Trigonal ZrNbC2 from first principles

This crystal was modelled from TiMoC2 (R3m) by replacing Mo by Cr, then replacing Cr by Nb, then replacing Ti by Zr.

r2SCAN: meta-GGA DFT (our DFT code), gave the structure
HSE06: hybrid DFT (our DFT code), relaxed for itself
PBEsol: plane-wave DFT (our DFT code), relaxed for itself
HSE12s+SOC: hybrid DFT (our DFT code), relaxed for itself

Computing times, on virtual CPUs of a shared AMD EPYC server
Method | k-points | One run
r2SCAN (our DFT code) | 14×14×14 | 56 s on 1 CPU
PBEsol (our DFT code) | 14×14×14 | 32 s on 1 CPU
MS2 (GPAW) | 14×14×14 | not given
TM (VASP) | 14×14×14 | not given
HSE06 (our DFT code) | 11×11×11 | 36 s on 6 CPUs
HSE12s+SOC (our DFT code) | 11×11×11 | 1.7 min on 16 CPUs
RPA@r2SCAN (VASP) | n/a | not given
One run is the wall time to compute the 4-atom cell from scratch, at fixed geometry with those k-points, plus any analysis of its bands, orbitals and charges, which differs between methods. The RPA's time for a cell covers about twenty starts of its program, on the primitive cell and several k-meshes, which count as one run.

The formation energy's elemental references include diamond-cubic C. HSE06 tends to make a metal's bands too wide and its moments too large, so a GGA is often nearer to measurement. HSE12s+SOC tends to make a metal's bands too wide and its moments too large, so a GGA is often nearer to measurement. HSE12s is a refit of the screened hybrid HSE06, with more exact exchange of half the range. The density of states is a broadened average over interpolated bands, and can be 20% or more from the value at the Fermi level itself.

The crystal is trigonal (R3m). Its primitive cell in fractional coordinates:
a, b, c = 3.206, 3.206, 5.871 Å; α, β, γ = 105.85°, 90°, 120°
C 0.4264 0.8527 0.2791
C 0.5877 0.1754 0.7631
Zr 0 0.9999 0.9999
Nb 0.175 0.3499 0.5249

Property | r2SCAN | HSE06 | PBEsol | HSE12s+SOC
Formation energy (eV/atom) | −0.619 | −0.578 | −0.530 | n/a
Volume per atom (Å³) | 12.40 | 12.21 | 12.10 | 12.17
Bulk modulus (GPa) | n/a | 262 | 258 | n/a
Density of states at E_F (states/eV per atom) | 0.52 | 0.42 | 0.52 | 0.44
Shear modulus (GPa) | n/a | n/a | 108 | n/a
Debye temperature from elasticity (K) | n/a | n/a | 565 | n/a
Highest phonon at Γ (cm⁻¹) | 668 | 689 | 668 | n/a

It has no band gap in r2SCAN, and the states at the Fermi level are mainly Nb d and C p. It has none in HSE06 or HSE12s+SOC either.

A sample of this composition has been made, with a cell that fits Fm-3m (Demirskyi et al., 2019).

At 0 K, r2SCAN finds no imaginary vibration at the zone centre. The RPA's numerical error is about 5 meV per atom in a crystal with a clear gap and 15 in one without, or at times three times that, so it doesn't resolve smaller differences. In RPA@r2SCAN (VASP), at the r2SCAN geometry, this crystal's formation energy from the elements is −0.573 eV/atom.